Relaxed structures: Ti3CAsN

One point defect at a time was put into Ti3CAsN: C vacancy; Ti vacancy (next to 3 C); N-on-As antisite. The perfect cell has 48 atoms. Its lattice was held, and the atoms relaxed.

Ti3CAsN (P-3m1), relaxed in r2SCAN:
{"group": "P-3m1", "cell": {"a": 3.152, "c": 16.629}, "sites": [["As", "2c", 0, 0, 0.2456], ["C", "2d", "1/3", "2/3", 0.4238], ["N", "2d", "1/3", "2/3", 0.0729], ["Ti", "1a", 0, 0, 0], ["Ti", "1b", 0, 0, 0.5], ["Ti", "2d", "1/3", "2/3", 0.641], ["Ti", "2d", "1/3", "2/3", 0.865]]}

Ti3CAsN (P-3m1), relaxed in PBEsol:
{"group": "P-3m1", "cell": {"a": 3.117, "c": 16.606}, "sites": [["As", "2c", 0, 0, 0.2459], ["C", "2d", "1/3", "2/3", 0.4245], ["N", "2d", "1/3", "2/3", 0.0725], ["Ti", "1a", 0, 0, 0], ["Ti", "1b", 0, 0, 0.5], ["Ti", "2d", "1/3", "2/3", 0.6405], ["Ti", "2d", "1/3", "2/3", 0.8658]]}

A neutral C vacancy in Ti3CAsN (P-3m1), 48-atom cell, relaxed in r2SCAN:
{"group": "P3m1", "cell": {"a": 6.304, "c": 16.629}, "sites": [["As", "1b", "1/3", "2/3", 0.2453], ["As", "1b", "1/3", "2/3", 0.7533], ["As", "3d", 0.3306, 0.1653, 0.7542], ["As", "3d", 0.3328, 0.1664, 0.2456], ["C", "1c", "2/3", "1/3", 0.4239], ["C", "3d", 0.1656, 0.3312, 0.4248], ["C", "3d", 0.5004, 0.0007, 0.5764], ["N", "1a", 0, 0, 0.9273], ["N", "1c", "2/3", "1/3", 0.0731], ["N", "3d", 0.1668, 0.3336, 0.0728], ["N", "3d", 0.5001, 0.0002, 0.9271], ["Ti", "1a", 0, 0, 0.1348], ["Ti", "1a", 0, 0, 0.3601], ["Ti", "1b", "1/3", "2/3", 0.5004], ["Ti", "1b", "1/3", "2/3", 0.9998], ["Ti", "1c", "2/3", "1/3", 0.6411], ["Ti", "1c", "2/3", "1/3", 0.8658], ["Ti", "3d", 0.0022, 0.5011, 0.358], ["Ti", "3d", 0.1663, 0.3325, 0.8651], ["Ti", "3d", 0.1719, 0.3438, 0.6433], ["Ti", "3d", 0.3328, 0.1664, 0], ["Ti", "3d", 0.3476, 0.1738, 0.4978], ["Ti", "3d", 0.5, 0, 0.1348]]}

A neutral C vacancy in Ti3CAsN (P-3m1), 48-atom cell, relaxed in PBEsol:
{"group": "P3m1", "cell": {"a": 6.234, "c": 16.606}, "sites": [["As", "1b", "1/3", "2/3", 0.2456], ["As", "1b", "1/3", "2/3", 0.7531], ["As", "3d", 0.3307, 0.1654, 0.7538], ["As", "3d", 0.3329, 0.1665, 0.2459], ["C", "1c", "2/3", "1/3", 0.4244], ["C", "3d", 0.1657, 0.3314, 0.4255], ["C", "3d", 0.5004, 0.0007, 0.5756], ["N", "1a", 0, 0, 0.9278], ["N", "1c", "2/3", "1/3", 0.0726], ["N", "3d", 0.1667, 0.3335, 0.0723], ["N", "3d", 0.5001, 0.0002, 0.9276], ["Ti", "1a", 0, 0, 0.134], ["Ti", "1a", 0, 0, 0.3605], ["Ti", "1b", "1/3", "2/3", 0.5003], ["Ti", "1b", "1/3", "2/3", 0.9999], ["Ti", "1c", "2/3", "1/3", 0.6404], ["Ti", "1c", "2/3", "1/3", 0.8667], ["Ti", "3d", 0.0001, 0.5001, 0.1341], ["Ti", "3d", 0.002, 0.501, 0.3586], ["Ti", "3d", 0.1665, 0.333, 0.8659], ["Ti", "3d", 0.1715, 0.3429, 0.6425], ["Ti", "3d", 0.3329, 0.1665, 0.0001], ["Ti", "3d", 0.3465, 0.1732, 0.4979]]}

A neutral Ti vacancy (next to 3 C) in Ti3CAsN (P-3m1), 48-atom cell, relaxed in r2SCAN:
{"group": "P3m1", "cell": {"a": 6.304, "c": 16.629}, "sites": [["As", "1b", "1/3", "2/3", 0.2468], ["As", "1b", "1/3", "2/3", 0.7542], ["As", "3d", 0.3261, 0.1631, 0.2451], ["As", "3d", 0.3334, 0.1667, 0.7541], ["C", "1a", 0, 0, 0.5745], ["C", "1c", "2/3", "1/3", 0.4233], ["C", "3d", 0.1735, 0.347, 0.4263], ["C", "3d", 0.5007, 0.0013, 0.5773], ["N", "1a", 0, 0, 0.927], ["N", "1c", "2/3", "1/3", 0.0715], ["N", "3d", 0.0002, 0.5001, 0.9268], ["N", "3d", 0.1672, 0.3344, 0.0727], ["Ti", "1a", 0, 0, 0.1351], ["Ti", "1b", "1/3", "2/3", 0.5013], ["Ti", "1b", "1/3", "2/3", 0.9986], ["Ti", "1c", "2/3", "1/3", 0.64], ["Ti", "1c", "2/3", "1/3", 0.8652], ["Ti", "3d", 0.0054, 0.5027, 0.3617], ["Ti", "3d", 0.1663, 0.3327, 0.6417], ["Ti", "3d", 0.1667, 0.3334, 0.865], ["Ti", "3d", 0.3254, 0.1627, 0.4977], ["Ti", "3d", 0.3327, 0.1664, 0.9986], ["Ti", "3d", 0.502, 0.0039, 0.134]]}

A neutral Ti vacancy (next to 3 C) in Ti3CAsN (P-3m1), 48-atom cell, relaxed in PBEsol:
{"group": "P3m1", "cell": {"a": 6.234, "c": 16.606}, "sites": [["As", "1b", "1/3", "2/3", 0.2473], ["As", "1b", "1/3", "2/3", 0.754], ["As", "3d", 0.3239, 0.1619, 0.2466], ["As", "3d", 0.3335, 0.1668, 0.7538], ["C", "1a", 0, 0, 0.5741], ["C", "1c", "2/3", "1/3", 0.4245], ["C", "3d", 0.1719, 0.3438, 0.4264], ["C", "3d", 0.5006, 0.0011, 0.5763], ["N", "1a", 0, 0, 0.9272], ["N", "1c", "2/3", "1/3", 0.0709], ["N", "3d", 0, 0.5, 0.927], ["N", "3d", 0.1673, 0.3346, 0.072], ["Ti", "1a", 0, 0, 0.1335], ["Ti", "1b", "1/3", "2/3", 0.5017], ["Ti", "1b", "1/3", "2/3", 0.9985], ["Ti", "1c", "2/3", "1/3", 0.6397], ["Ti", "1c", "2/3", "1/3", 0.866], ["Ti", "3d", 0.0051, 0.5026, 0.3627], ["Ti", "3d", 0.1664, 0.3327, 0.6411], ["Ti", "3d", 0.1667, 0.3335, 0.8657], ["Ti", "3d", 0.3265, 0.1633, 0.4984], ["Ti", "3d", 0.3326, 0.1663, 0.9986], ["Ti", "3d", 0.5017, 0.0034, 0.1325]]}

A neutral N-on-As antisite in Ti3CAsN (P-3m1), 48-atom cell, relaxed in r2SCAN:
{"group": "P3m1", "cell": {"a": 6.304, "c": 16.629}, "sites": [["As", "1b", "1/3", "2/3", 0.755], ["As", "3d", 0.3334, 0.1667, 0.7548], ["As", "3d", 0.3344, 0.1672, 0.2475], ["C", "1a", 0, 0, 0.5756], ["C", "1c", "2/3", "1/3", 0.4212], ["C", "3d", 0.1675, 0.335, 0.4222], ["C", "3d", 0.5, 0, 0.5755], ["N", "1a", 0, 0, 0.9289], ["N", "1b", "1/3", "2/3", 0.2071], ["N", "1c", "2/3", "1/3", 0.0767], ["N", "3d", 0.1655, 0.3309, 0.0743], ["N", "3d", 0.5005, 0.0011, 0.929], ["Ti", "1a", 0, 0, 0.1367], ["Ti", "1a", 0, 0, 0.3581], ["Ti", "1b", "1/3", "2/3", 0.0009], ["Ti", "1b", "1/3", "2/3", 0.4989], ["Ti", "1c", "2/3", "1/3", 0.6406], ["Ti", "1c", "2/3", "1/3", 0.8658], ["Ti", "3d", 0.0253, 0.5126, 0.1419], ["Ti", "3d", 0.1664, 0.3329, 0.8661], ["Ti", "3d", 0.1666, 0.3332, 0.6405], ["Ti", "3d", 0.3329, 0.1665, 0.4996], ["Ti", "3d", 0.3382, 0.1691, 0.0018], ["Ti", "3d", 0.5005, 0.0009, 0.3582]]}

A neutral N-on-As antisite in Ti3CAsN (P-3m1), 48-atom cell, relaxed in PBEsol:
{"group": "P3m1", "cell": {"a": 6.234, "c": 16.606}, "sites": [["As", "1a", 0, 0, 0.7548], ["As", "3d", 0.0001, 0.5, 0.7545], ["As", "3d", 0.0011, 0.5005, 0.2477], ["C", "1b", "1/3", "2/3", 0.4216], ["C", "1c", "2/3", "1/3", 0.5748], ["C", "3d", 0.1666, 0.3333, 0.5746], ["C", "3d", 0.332, 0.166, 0.4229], ["N", "1a", 0, 0, 0.2089], ["N", "1b", "1/3", "2/3", 0.0773], ["N", "1c", "2/3", "1/3", 0.9294], ["N", "3d", 0.1671, 0.3342, 0.9296], ["N", "3d", 0.3357, 0.1678, 0.0739], ["Ti", "1a", 0, 0, 0.0012], ["Ti", "1a", 0, 0, 0.4989], ["Ti", "1b", "1/3", "2/3", 0.64], ["Ti", "1b", "1/3", "2/3", 0.8668], ["Ti", "1c", "2/3", "1/3", 0.1354], ["Ti", "1c", "2/3", "1/3", 0.3588], ["Ti", "3d", 0.0001, 0.5001, 0.4993], ["Ti", "3d", 0.0045, 0.5022, 0.0021], ["Ti", "3d", 0.1544, 0.3088, 0.1409], ["Ti", "3d", 0.1663, 0.3325, 0.3582], ["Ti", "3d", 0.3336, 0.1668, 0.6398], ["Ti", "3d", 0.3337, 0.1669, 0.8671]]}
